In2B5P3As4 (R3m)

This crystal was modelled from In2Al5P3Sb4 (R3m; itself made from AlSb by substitution) by replacing Sb by As, then replacing Al by B.

Method
Our DFT code relaxed the cell in PBEsol, with our DFT code's soft PAW datasets, plane waves to 420 eV, Gaussian smearing of 0.1 eV. A copy was also relaxed with the hybrid HSE06 (our DFT code).

Computing times, on virtual CPUs of a shared AMD EPYC server
Method | k-points | One run
PBEsol (our DFT code) | 9×9×9 | 2.7 min on 1 CPU
r2SCAN (VASP) | 9×9×9 | not given
HSE06 (our DFT code) | 9×9×9 | 3.2 min on 16 CPUs
One run is the wall time to compute the 14-atom cell from scratch, at fixed geometry with those k-points, plus any analysis of its bands, orbitals and charges, which differs between methods.

An atom moved by 1.5 Å as the cell relaxed, so its bonds may not be those that it was built with. The cell's proportions changed by 23% as it relaxed. A machine-learned potential finds that this structure, once disturbed, distorts and gains at least 109 meV per atom. PBEsol: This metal's shear constants change too much with the k-mesh or smearing to give. The formation energy's elemental references include orthorhombic P. HSE06 tends to make a metal's bands too wide and its moments too large, so a GGA is often nearer to measurement. The density of states is a broadened average over interpolated bands, and can be 20% or more from the value at the Fermi level itself. A review of the runs doubts the volume per atom, formation energy and density of states from r2SCAN (VASP) and HSE06 (our DFT code), as this method may have relaxed the cell to another structure than the given one.

Properties
Property | Method and value
Formation energy (eV/atom) | PBEsol gives 0.020, HSE06 gives −0.002
Volume per atom (Å³) | PBEsol gives 15.69, HSE06 gives 16.54
Density of states within 0.4 eV of E_F (states/eV per atom) | PBEsol gives 0.21, HSE06 gives 0.12

It has no band gap in PBEsol. It has none in HSE06 either.

Stability
At 0 K, PBEsol finds it unstable, with imaginary vibration at the zone centre (down to 29i cm⁻¹).

Structure
data_In2B5P3As4
_symmetry_space_group_name_H-M 'R3m'
_symmetry_Int_Tables_number 160
_cell_length_a 3.3
_cell_length_b 3.3
_cell_length_c 69.864
_cell_angle_alpha 90
_cell_angle_beta 90
_cell_angle_gamma 120
loop_
_atom_site_label
_atom_site_fract_x
_atom_site_fract_y
_atom_site_fract_z
B1 0 0 0.0166
B2 0 0 0.8395
B3 0 0 0.1359
B4 0 0 0.4295
B5 0 0 0.7232
P1 0 0 0.3415
P2 0 0 0.8674
P3 0 0 0.1637
In1 0 0 0.3037
In2 0 0 0.5636
As1 0 0 0.6073
As2 0 0 0.459
As3 0 0 0.7527
As4 0 0 0.0465